Trigonal Na2Sr6BiSbO12 from first principles

This crystal was modelled from NaSr3BiO6 (R-3c) by replacing 50% of the Bi by Sb in an ordered pattern.

How was it computed?
The geometry is from PBE (GPAW, 800 eV cutoff) under symmetry constraints. Single-point runs followed with the hybrid B3LYP (VASP) and mBJ (VASP). Values from the machine-learned potential SevenNet-0+D3(BJ) follow a separate relaxation.

Computing times, on virtual CPUs of a shared server
Method | k-points | One run
PBE (GPAW) | 3×3×3 | 3.8 min on 4 CPUs
mBJ (VASP) | 3×3×3 | not given
B3LYP (VASP) | 2×2×2 | not given
SevenNet-0+D3(BJ) | n/a | under 1 s on 1 CPU
One run is the wall time to compute the 22-atom cell from scratch, at fixed geometry with those k-points, plus any analysis of its bands, orbitals and charges, which differs between methods.

Spin-orbit coupling is left out of the properties listed below, though the crystal holds Bi.

Where are the atoms?
{"space_group": "R-3 (No. 148, hexagonal axes)", "abc_angstrom": [9.971, 9.971, 11.8], "angles": [90, 90, 120], "sites": [["O", "18f", 0.1584, 0.1886, 0.3967], ["O", "18f", 0.1795, 0.1513, 0.0987], ["Na", "6c", 0, 0, 0.2487], ["Sr", "18f", 0.0142, 0.3302, 0.085], ["Sb", "3a", 0, 0, 0], ["Bi", "3b", 0, 0, 0.5]]}

Na has 6 O at 2.43 to 2.47 Å; Sr has 8 O at 2.49 to 3.03 Å; Bi has 6 O at 2.13 Å.

What does the calculation predict?
Property | Method and value
Band gap (eV) | PBE gives 2.10, B3LYP gives 3.82, mBJ gives 3.36
Formation energy (eV/atom) | PBE gives −2.221, SevenNet-0+D3(BJ) gives −2.394
Volume per atom (Å³) | PBE gives 15.39, SevenNet-0+D3(BJ) gives 15.03
Bulk modulus (GPa) | SevenNet-0+D3(BJ) gives 90
Harmonic-mean electron mass (m_e) | PBE gives 0.556, mBJ gives 1.121

In PBE the gap is indirect; the valence edge is mainly O p; the conduction edge is mainly O p and Bi s.

What is known of its stability?
At 0 K, PBE finds no imaginary vibration at the zone centre.